Relaxed structures: Sc3PbC

The amount of N in strained Sc3PbC was varied, by putting it in place of one C atom in cells of 40 and 20 atoms. In each cell the atoms and the lattice normal to the strained plane relaxed.

Sc3PbC (P4/mmm), under -1.5% of biaxial strain in the (001) plane (on the ordered crystal's own axes), relaxed in PBE (Quantum ESPRESSO):
{"group": "P4/mmm", "cell": {"a": 4.492, "c": 4.583}, "sites": [["C", "1d", 0.5, 0.5, 0.5], ["Pb", "1a", 0, 0, 0], ["Sc", "1c", 0.5, 0.5, 0], ["Sc", "2e", 0, 0.5, 0.5]]}

Sc3PbC (P4/mmm), under -1.5% of biaxial strain in the (001) plane (on the ordered crystal's own axes), relaxed in LDA (GPAW):
{"group": "P4/mmm", "cell": {"a": 4.492, "c": 4.442}, "sites": [["C", "1d", 0.5, 0.5, 0.5], ["Pb", "1a", 0, 0, 0], ["Sc", "1c", 0.5, 0.5, 0], ["Sc", "2e", 0, 0.5, 0.5]]}

Sc3PbC (P4/mmm), under -1.5% of biaxial strain in the (001) plane (on the ordered crystal's own axes), relaxed in r2SCAN+rVV10 (VASP):
{"group": "P4/mmm", "cell": {"a": 4.492, "c": 4.567}, "sites": [["C", "1d", 0.5, 0.5, 0.5], ["Pb", "1a", 0, 0, 0], ["Sc", "1c", 0.5, 0.5, 0], ["Sc", "2e", 0, 0.5, 0.5]]}

N substituting for C in Sc3PbC (P4/mmm), under -1.5% of biaxial strain in the (001) plane (on the ordered crystal's own axes), 12.5% N, relaxed in PBE (Quantum ESPRESSO):
{"group": "I4/mmm", "cell": {"a": 12.705, "c": 9.144}, "sites": [["C", "2b", 0, 0, 0.5], ["C", "4c", 0, 0.5, 0], ["C", "8h", 0.2492, 0.2492, 0], ["N", "2a", 0, 0, 0], ["Pb", "16n", 0, 0.2499, 0.2502], ["Sc", "4d", 0, 0.5, 0.25], ["Sc", "4e", 0, 0, 0.2499], ["Sc", "8f", 0.25, 0.25, 0.25], ["Sc", "8h", 0.1242, 0.1242, 0], ["Sc", "8h", 0.1251, 0.1251, 0.5], ["Sc", "16l", 0.1248, 0.3747, 0]]}

N substituting for C in Sc3PbC (P4/mmm), under -1.5% of biaxial strain in the (001) plane (on the ordered crystal's own axes), 25% N, relaxed in PBE (Quantum ESPRESSO):
{"group": "I4/mmm", "cell": {"a": 8.984, "c": 9.12}, "sites": [["C", "2a", 0, 0, 0], ["C", "4c", 0, 0.5, 0], ["N", "2b", 0, 0, 0.5], ["Pb", "8f", 0.25, 0.25, 0.25], ["Sc", "4d", 0, 0.5, 0.25], ["Sc", "4e", 0, 0, 0.2505], ["Sc", "8i", 0, 0.2501, 0], ["Sc", "8j", 0, 0.2489, 0.5]]}

N substituting for C in Sc3PbC (P4/mmm), under -1.5% of biaxial strain in the (001) plane (on the ordered crystal's own axes), 25% N, relaxed in r2SCAN+rVV10 (VASP):
{"group": "I4/mmm", "cell": {"a": 8.984, "c": 9.083}, "sites": [["C", "2a", 0, 0, 0], ["C", "4c", 0, 0.5, 0], ["N", "2b", 0, 0, 0.5], ["Pb", "8f", 0.25, 0.25, 0.25], ["Sc", "4d", 0, 0.5, 0.25], ["Sc", "4e", 0, 0, 0.2507], ["Sc", "8i", 0, 0.25, 0], ["Sc", "8j", 0, 0.2489, 0.5]]}
